Crystal record: In3B2As5 (Imm2)

This crystal was modelled from Ga3B2As5 (Imm2; itself made from GaAs by substitution) by replacing Ga by In.

Structure relaxed by r2SCAN in our DFT code. Relaxed separately: the hybrid HSE06 (our DFT code) and PBEsol (our DFT code).

Computing times, on virtual CPUs of a shared AMD EPYC server
Method | k-points | One run
r2SCAN (our DFT code) | 7×7×7 | 2.7 min on 1 CPU
PBEsol (our DFT code) | 7×7×7 | 98 s on 1 CPU
TPSS (VASP) | 7×7×7 | not given
HSEsol (our DFT code) | 4×4×4 | 91 s on 2 CPUs
HSE06 (our DFT code) | 4×4×4 | 88 s on 2 CPUs
One run is the wall time to compute the 10-atom cell from scratch, at fixed geometry with those k-points, plus any analysis of its bands, orbitals and charges, which differs between methods. Semilocal runs correct the energies, forces and stresses of HSEsol (our DFT code) and HSE06 (our DFT code) for a coarse k-mesh, and a single run's time leaves them out.

The hardness isn't simulated, but is estimated as 0.151 times the shear modulus, by Teter's empirical rule. In tests on known covalent crystals, that was typically within 20% of the measured hardness, and at times 50% off. It leaves out the hardening of real samples by alloying, dopants and other defects. The HSE06 k-mesh is coarse, which can put its gap about 0.05 eV off.

Property | Method and value
Band gap (eV) | r2SCAN gives 0.18, HSE06 gives 0.57, PBEsol gives 0.00
Formation energy (eV/atom) | r2SCAN gives −0.049, HSE06 gives −0.026, PBEsol gives 0.075
Volume per atom (Å³) | r2SCAN gives 21.67, HSE06 gives 21.52, PBEsol gives 21.33
Bulk modulus (GPa) | PBEsol gives 75
Vickers hardness estimate (GPa) | PBEsol gives 6.2
Harmonic-mean electron mass (m_e) | HSE06 gives 0.077

The r2SCAN gap is so narrow that the bands may be crossed or inverted.

At 0 K, r2SCAN finds no imaginary vibration at the zone centre.

The crystal is orthorhombic (Imm2). Its primitive cell in POSCAR format:
In3B2As5
1.0
-3.869 0 0
0 0 -5.7738
1.9345 -9.6986 -2.8869
B In As
2 3 5
Direct
0.592 0.4131 0.184
0.408 0.5972 0.816
0.8009 0.2019 0.6017
0.1991 0.8036 0.3983
0 0.9995 0
0.3196 0.8908 0.6392
0.6804 0.53 0.3608
0.0994 0.2094 0.1987
0.5 0.6963 0
0.9006 0.4082 0.8013

In has 4 As at 2.59 to 2.63 Å; B has 4 As at 2.08 to 2.25 Å.